Al3B2NAs4 (R3m)

This crystal was derived from Ga3B2NP4 (R3m; itself made from GaP by substitution) by replacing P by As, then replacing Ga by Al.

The geometry is from r2SCAN (our DFT code, 500 eV cutoff) under symmetry constraints. Values from PBEsol (our DFT code), the machine-learned potential MACE-MPA-0 and SOGGA (VASP) follow a separate relaxation.

Computing times, on virtual CPUs of a shared Intel Xeon server
Method | k-points | One run
r2SCAN (our DFT code) | 10×10×10 | 2.4 min on 2 CPUs
PBEsol (our DFT code) | 10×10×10 | 2.6 min on 1 CPU
SOGGA (VASP) | 10×10×10 | not given
r2SCAN+SOC (our DFT code) | 10×10×10 | 4.7 min on 2 CPUs
HSE06 (our DFT code) | 10×10×10 | 1.9 min on 16 CPUs
HISS (our DFT code) | 10×10×10 | 92 s on 16 CPUs
MACE-MPA-0 | n/a | under 1 s on 1 CPU
One run is the wall time to compute the 10-atom cell from scratch, at fixed geometry with those k-points, plus any analysis of its bands, orbitals and charges, which differs between methods.

SOGGA is a GGA for solids, which keeps the gradient expansion to second order. The density of states is a broadened average over interpolated bands, and can be 20% or more from the value at the Fermi level itself.

The crystal is trigonal (R3m). Its primitive cell in extended XYZ format, in Å:
10
Lattice="-3.5669 0 0 1.7835 -3.089 0 1.7835 1.0297 14.9321" pbc="T T T"
B 0 -2.059 14.767
B 0 -2.059 6.104
N 1.783 -1.03 9.727
As 0 -2.059 12.695
As 0 0 6.765
As 0 -2.059 4.03
As -1.783 -1.03 0.5
Al 1.783 -1.03 11.617
Al 0 0 9.224
Al -1.783 -1.03 2.964

At 0 K, r2SCAN finds no imaginary vibration at the zone centre.

Formation energy (eV/atom): r2SCAN gives −0.266, PBEsol gives −0.157, MACE-MPA-0 gives −0.166, SOGGA gives −0.113
Volume per atom (Å³): r2SCAN gives 16.45, PBEsol gives 16.25, MACE-MPA-0 gives 16.71, SOGGA gives 16.11
Bulk modulus (GPa): MACE-MPA-0 gives 82
Density of states at E_F (states/eV per atom): r2SCAN gives 0.04, PBEsol gives 0.14, SOGGA gives 0.17
Highest phonon at Γ (cm⁻¹): r2SCAN gives 694, PBEsol gives 664, MACE-MPA-0 gives 634

It has no band gap in r2SCAN. It has none in HSE06 either.